Relaxed structures: Bi2Se2Te

Sheets with different numbers of (0001) layers were taken from layered Bi2Se2Te, stacked as in the bulk. Each sheet stands free in vacuum, and its atoms and in-plane lattice relaxed.

Bi2Se2Te (R3m), relaxed in rVV10 (our DFT code):
{"group": "R3m", "cell": {"a": 4.315, "c": 29.648}, "sites": [["Bi", "3a", 0, 0, 0.0031], ["Bi", "3a", 0, 0, 0.207], ["Se", "3a", 0, 0, 0.6039], ["Se", "3a", 0, 0, 0.8212], ["Te", "3a", 0, 0, 0.3975]]}

A sheet of Bi2Se2Te (R3m), 1 layer, relaxed in HSE06+D3 (VASP):
5
Lattice="4.2005 0 0 -2.1003 3.6378 0 0 0 20.2033" pbc="T T F"
Se 0 2.425 6.563
Bi 0 0 8.061
Se 2.1 1.213 9.967
Bi 0 2.425 11.858
Te 0 0 13.644

A sheet of Bi2Se2Te (R3m), 1 layer, relaxed in rVV10 (our DFT code):
5
Lattice="4.2797 0 0 -2.1399 3.7064 0 0 0 20.2033" pbc="T T F"
Se 0 2.471 6.478
Bi 0 0 8.022
Se 2.14 1.235 9.969
Bi 0 2.471 11.897
Te 0 0 13.728

A sheet of Bi2Se2Te (R3m), 1 layer, relaxed in r2SCAN+D3(BJ) (our DFT code):
5
Lattice="4.2098 0 0 -2.1049 3.6458 0 0 0 20.2033" pbc="T T F"
Se 0 2.431 6.547
Bi 0 0 8.057
Se 2.105 1.215 9.966
Bi 0 2.431 11.863
Te 0 0 13.661

A sheet of Bi2Se2Te (R3m), 1 layer, relaxed in r2SCAN+D4 (our DFT code):
5
Lattice="4.2161 0 0 -2.1081 3.6513 0 0 0 20.2033" pbc="T T F"
Se 0 2.434 6.549
Bi 0 0 8.056
Se 2.108 1.217 9.966
Bi 0 2.434 11.863
Te 0 0 13.659

A sheet of Bi2Se2Te (R3m), 2 layers, relaxed in HSE06+D3 (VASP):
10
Lattice="4.2048 0 0 -2.1024 3.6414 0 0 0 30.0862" pbc="T T F"
Se 0 2.428 6.482
Bi 0 0 7.978
Se 2.102 1.214 9.88
Bi 0 2.428 11.765
Te 0 0 13.549
Se 2.102 1.214 16.539
Bi 0 2.428 18.041
Se 0 0 19.937
Bi 2.102 1.214 21.824
Te 0 2.428 23.608

A sheet of Bi2Se2Te (R3m), 2 layers, relaxed in rVV10 (our DFT code):
10
Lattice="4.2955 0 0 -2.1477 3.72 0 0 0 30.0862" pbc="T T F"
Se 0 2.48 6.459
Bi 0 0 7.993
Se 2.148 1.24 9.935
Bi 0 2.48 11.854
Te 0 0 13.685
Se 2.148 1.24 16.399
Bi 0 2.48 17.957
Se 0 0 19.883
Bi 2.148 1.24 21.808
Te 0 2.48 23.629

A sheet of Bi2Se2Te (R3m), 2 layers, relaxed in r2SCAN+D3(BJ) (our DFT code):
10
Lattice="4.2158 0 0 -2.1079 3.651 0 0 0 30.0862" pbc="T T F"
Se 0 2.434 6.479
Bi 0 0 7.984
Se 2.108 1.217 9.891
Bi 0 2.434 11.781
Te 0 0 13.577
Se 2.108 1.217 16.512
Bi 0 2.434 18.026
Se 0 0 19.923
Bi 2.108 1.217 21.818
Te 0 2.434 23.611

A sheet of Bi2Se2Te (R3m), 2 layers, relaxed in r2SCAN+D4 (our DFT code):
10
Lattice="4.2226 0 0 -2.1113 3.6569 0 0 0 30.0862" pbc="T T F"
Se 0 2.438 6.461
Bi 0 0 7.964
Se 2.111 1.219 9.871
Bi 0 2.438 11.762
Te 0 0 13.557
Se 2.111 1.219 16.532
Bi 0 2.438 18.044
Se 0 0 19.943
Bi 2.111 1.219 21.838
Te 0 2.438 23.63
